Relaxed structures: Pt8NiPd

Biaxial strain was applied to Pt8NiPd in the (001) plane. Positive strain is tensile. The atoms and the rest of the lattice relaxed, so that the only stress is the imposed one.

Pt8NiPd (P4/m), spin-polarized, relaxed in r2SCAN:
{"group": "P4/m", "cell": {"a": 6.172, "c": 3.902}, "sites": [["Ni", "1d", 0.5, 0.5, 0.5], ["Pd", "1a", 0, 0, 0], ["Pt", "4j", 0.2032, 0.5974, 0], ["Pt", "4k", 0.1119, 0.3032, 0.5]]}

Pt8NiPd (P4/m), spin-polarized, relaxed in PBEsol:
{"group": "P4/m", "cell": {"a": 6.124, "c": 3.883}, "sites": [["Ni", "1d", 0.5, 0.5, 0.5], ["Pd", "1a", 0, 0, 0], ["Pt", "4j", 0.2037, 0.5978, 0], ["Pt", "4k", 0.1096, 0.3026, 0.5]]}

Pt8NiPd (P4/m), spin-polarized, relaxed in HSE06 (doubtful):
{"group": "P4/m", "cell": {"a": 6.156, "c": 3.946}, "sites": [["Ni", "1d", 0.5, 0.5, 0.5], ["Pd", "1a", 0, 0, 0], ["Pt", "4j", 0.2012, 0.6009, 0], ["Pt", "4k", 0.1113, 0.3051, 0.5]]}

Pt8NiPd (P4/m), spin-polarized, relaxed in HSEsol (doubtful):
{"group": "P4/m", "cell": {"a": 6.098, "c": 3.917}, "sites": [["Ni", "1d", 0.5, 0.5, 0.5], ["Pd", "1a", 0, 0, 0], ["Pt", "4j", 0.2014, 0.6006, 0], ["Pt", "4k", 0.1113, 0.3047, 0.5]]}

Pt8NiPd (P4/m), -1.6% biaxial strain in the (001) plane, spin-polarized, relaxed in r2SCAN (doubtful: the cells may be in different spin or electronic states, so their differences needn't come from the stated change):
{"group": "P4/m", "cell": {"a": 6.073, "c": 3.994}, "sites": [["Ni", "1d", 0.5, 0.5, 0.5], ["Pd", "1a", 0, 0, 0], ["Pt", "4j", 0.2019, 0.5974, 0], ["Pt", "4k", 0.1149, 0.3037, 0.5]]}

Pt8NiPd (P4/m), -1.6% biaxial strain in the (001) plane, spin-polarized, relaxed in PBEsol:
{"group": "P4/m", "cell": {"a": 6.026, "c": 3.966}, "sites": [["Ni", "1d", 0.5, 0.5, 0.5], ["Pd", "1a", 0, 0, 0], ["Pt", "4j", 0.2029, 0.5978, 0], ["Pt", "4k", 0.1109, 0.3027, 0.5]]}

Pt8NiPd (P4/m), -1.6% biaxial strain in the (001) plane, spin-polarized, relaxed in HSE06 (doubtful):
{"group": "P4/m", "cell": {"a": 6.057, "c": 4.026}, "sites": [["Ni", "1d", 0.5, 0.5, 0.5], ["Pd", "1a", 0, 0, 0], ["Pt", "4j", 0.2011, 0.6005, 0], ["Pt", "4k", 0.1123, 0.305, 0.5]]}

Pt8NiPd (P4/m), -1.6% biaxial strain in the (001) plane, spin-polarized, relaxed in HSEsol (doubtful):
{"group": "P4/m", "cell": {"a": 6.001, "c": 3.996}, "sites": [["Ni", "1d", 0.5, 0.5, 0.5], ["Pd", "1a", 0, 0, 0], ["Pt", "4j", 0.2012, 0.6002, 0], ["Pt", "4k", 0.1126, 0.3047, 0.5]]}

Pt8NiPd (P4/m), -0.8% biaxial strain in the (001) plane, spin-polarized, relaxed in r2SCAN (doubtful: the cells may be in different spin or electronic states, so their differences needn't come from the stated change):
{"group": "P4/m", "cell": {"a": 6.122, "c": 3.953}, "sites": [["Ni", "1d", 0.5, 0.5, 0.5], ["Pd", "1a", 0, 0, 0], ["Pt", "4j", 0.202, 0.5975, 0], ["Pt", "4k", 0.1147, 0.3037, 0.5]]}

Pt8NiPd (P4/m), -0.8% biaxial strain in the (001) plane, spin-polarized, relaxed in PBEsol:
{"group": "P4/m", "cell": {"a": 6.075, "c": 3.924}, "sites": [["Ni", "1d", 0.5, 0.5, 0.5], ["Pd", "1a", 0, 0, 0], ["Pt", "4j", 0.2033, 0.5977, 0], ["Pt", "4k", 0.1102, 0.3026, 0.5]]}

Pt8NiPd (P4/m), -0.8% biaxial strain in the (001) plane, spin-polarized, relaxed in HSE06 (doubtful):
{"group": "P4/m", "cell": {"a": 6.106, "c": 3.983}, "sites": [["Ni", "1d", 0.5, 0.5, 0.5], ["Pd", "1a", 0, 0, 0], ["Pt", "4j", 0.2014, 0.6006, 0], ["Pt", "4k", 0.1116, 0.3051, 0.5]]}

Pt8NiPd (P4/m), -0.8% biaxial strain in the (001) plane, spin-polarized, relaxed in HSEsol (doubtful):
{"group": "P4/m", "cell": {"a": 6.05, "c": 3.954}, "sites": [["Ni", "1d", 0.5, 0.5, 0.5], ["Pd", "1a", 0, 0, 0], ["Pt", "4j", 0.2015, 0.6003, 0], ["Pt", "4k", 0.1118, 0.3048, 0.5]]}

Pt8NiPd (P4/m), +0.8% biaxial strain in the (001) plane, spin-polarized, relaxed in r2SCAN:
{"group": "P4/m", "cell": {"a": 6.221, "c": 3.861}, "sites": [["Ni", "1d", 0.5, 0.5, 0.5], ["Pd", "1a", 0, 0, 0], ["Pt", "4j", 0.2036, 0.5975, 0], ["Pt", "4k", 0.1115, 0.3032, 0.5]]}

Pt8NiPd (P4/m), +0.8% biaxial strain in the (001) plane, spin-polarized, relaxed in PBEsol:
{"group": "P4/m", "cell": {"a": 6.173, "c": 3.841}, "sites": [["Ni", "1d", 0.5, 0.5, 0.5], ["Pd", "1a", 0, 0, 0], ["Pt", "4j", 0.2041, 0.5979, 0], ["Pt", "4k", 0.109, 0.3027, 0.5]]}

Pt8NiPd (P4/m), +0.8% biaxial strain in the (001) plane, spin-polarized, relaxed in HSE06 (doubtful):
{"group": "P4/m", "cell": {"a": 6.204, "c": 3.909}, "sites": [["Ni", "1d", 0.5, 0.5, 0.5], ["Pd", "1a", 0, 0, 0], ["Pt", "4j", 0.2013, 0.601, 0], ["Pt", "4k", 0.111, 0.3052, 0.5]]}

Pt8NiPd (P4/m), +0.8% biaxial strain in the (001) plane, spin-polarized, relaxed in HSEsol (doubtful):
{"group": "P4/m", "cell": {"a": 6.147, "c": 3.878}, "sites": [["Ni", "1d", 0.5, 0.5, 0.5], ["Pd", "1a", 0, 0, 0], ["Pt", "4j", 0.2014, 0.6007, 0], ["Pt", "4k", 0.111, 0.3048, 0.5]]}

Pt8NiPd (P4/m), +1.6% biaxial strain in the (001) plane, spin-polarized, relaxed in r2SCAN:
{"group": "P4/m", "cell": {"a": 6.27, "c": 3.819}, "sites": [["Ni", "1d", 0.5, 0.5, 0.5], ["Pd", "1a", 0, 0, 0], ["Pt", "4j", 0.2039, 0.5978, 0], ["Pt", "4k", 0.1112, 0.3033, 0.5]]}

Pt8NiPd (P4/m), +1.6% biaxial strain in the (001) plane, spin-polarized, relaxed in PBEsol:
{"group": "P4/m", "cell": {"a": 6.222, "c": 3.797}, "sites": [["Ni", "1d", 0.5, 0.5, 0.5], ["Pd", "1a", 0, 0, 0], ["Pt", "4j", 0.2046, 0.5982, 0], ["Pt", "4k", 0.1084, 0.3029, 0.5]]}

Pt8NiPd (P4/m), +1.6% biaxial strain in the (001) plane, spin-polarized, relaxed in HSE06 (doubtful):
{"group": "P4/m", "cell": {"a": 6.254, "c": 3.87}, "sites": [["Ni", "1d", 0.5, 0.5, 0.5], ["Pd", "1a", 0, 0, 0], ["Pt", "4j", 0.2014, 0.601, 0], ["Pt", "4k", 0.1108, 0.3053, 0.5]]}

Pt8NiPd (P4/m), +1.6% biaxial strain in the (001) plane, spin-polarized, relaxed in HSEsol (doubtful):
{"group": "P4/m", "cell": {"a": 6.196, "c": 3.832}, "sites": [["Ni", "1d", 0.5, 0.5, 0.5], ["Pd", "1a", 0, 0, 0], ["Pt", "4j", 0.2012, 0.6004, 0], ["Pt", "4k", 0.1116, 0.3048, 0.5]]}

Pt8NiPd (P4/m), +1.6% biaxial strain in the (001) plane, other dimensions held, spin-polarized, relaxed in r2SCAN:
{"group": "P4/m", "cell": {"a": 6.27, "c": 3.903}, "sites": [["Ni", "1d", 0.5, 0.5, 0.5], ["Pd", "1a", 0, 0, 0], ["Pt", "4j", 0.2034, 0.5975, 0], ["Pt", "4k", 0.1119, 0.3036, 0.5]]}

Pt8NiPd (P4/m), +1.6% biaxial strain in the (001) plane, other dimensions held, spin-polarized, relaxed in PBEsol:
{"group": "P4/m", "cell": {"a": 6.222, "c": 3.883}, "sites": [["Ni", "1d", 0.5, 0.5, 0.5], ["Pd", "1a", 0, 0, 0], ["Pt", "4j", 0.2038, 0.5978, 0], ["Pt", "4k", 0.1097, 0.303, 0.5]]}

Pt8NiPd (P4/m), +1.6% biaxial strain in the (001) plane, other dimensions held, spin-polarized, relaxed in HSE06 (doubtful):
{"group": "P4/m", "cell": {"a": 6.254, "c": 3.948}, "sites": [["Ni", "1d", 0.5, 0.5, 0.5], ["Pd", "1a", 0, 0, 0], ["Pt", "4j", 0.2009, 0.6014, 0], ["Pt", "4k", 0.1114, 0.3058, 0.5]]}

Pt8NiPd (P4/m), +1.6% biaxial strain in the (001) plane, other dimensions held, spin-polarized, relaxed in HSEsol (doubtful):
{"group": "P4/m", "cell": {"a": 6.196, "c": 3.917}, "sites": [["Ni", "1d", 0.5, 0.5, 0.5], ["Pd", "1a", 0, 0, 0], ["Pt", "4j", 0.2011, 0.601, 0], ["Pt", "4k", 0.1113, 0.3053, 0.5]]}
